Relaxed structures: ZnTe

In ZnTe, every Zn atom was replaced by Mg, Cu, Cd or Hg. Each began in the structure of ZnTe, and the atoms and the lattice relaxed within its symmetry.

MgTe (P63mc), relaxed in PBEsol (GPAW):
{"group": "P6_3mc", "cell": {"a": 4.553, "c": 22.27}, "sites": [["Mg", "2a", 0, 0, 0.4999], ["Mg", "2b", "1/3", "2/3", 0.3336], ["Mg", "2b", "1/3", "2/3", 0.6668], ["Te", "2a", 0, 0, 0.3747], ["Te", "2b", "1/3", "2/3", 0.2084], ["Te", "2b", "1/3", "2/3", 0.5416]]}

CuTe (P63mc), relaxed in PBEsol (GPAW) (doubtful):
{"group": "P6_3mc", "cell": {"a": 4.006, "c": 20.853}, "sites": [["Cu", "2a", 0, 0, 0.4977], ["Cu", "2b", "1/3", "2/3", 0.3306], ["Cu", "2b", "1/3", "2/3", 0.6643], ["Te", "2a", 0, 0, 0.3774], ["Te", "2b", "1/3", "2/3", 0.2106], ["Te", "2b", "1/3", "2/3", 0.5444]]}

CuTe (P63mc), relaxed in LDA (SIESTA):
{"group": "P6_3mc", "cell": {"a": 4.008, "c": 20.802}, "sites": [["Cu", "2a", 0, 0, 0.4976], ["Cu", "2b", "1/3", "2/3", 0.3306], ["Cu", "2b", "1/3", "2/3", 0.6642], ["Te", "2a", 0, 0, 0.3775], ["Te", "2b", "1/3", "2/3", 0.2107], ["Te", "2b", "1/3", "2/3", 0.5444]]}

CdTe (P63mc), relaxed in PBEsol (GPAW):
{"group": "P6_3mc", "cell": {"a": 4.574, "c": 22.425}, "sites": [["Cd", "2a", 0, 0, 0], ["Cd", "2b", "1/3", "2/3", 0.3332], ["Cd", "2b", "1/3", "2/3", 0.6667], ["Te", "2a", 0, 0, 0.3749], ["Te", "2b", "1/3", "2/3", 0.2084], ["Te", "2b", "1/3", "2/3", 0.5418]]}
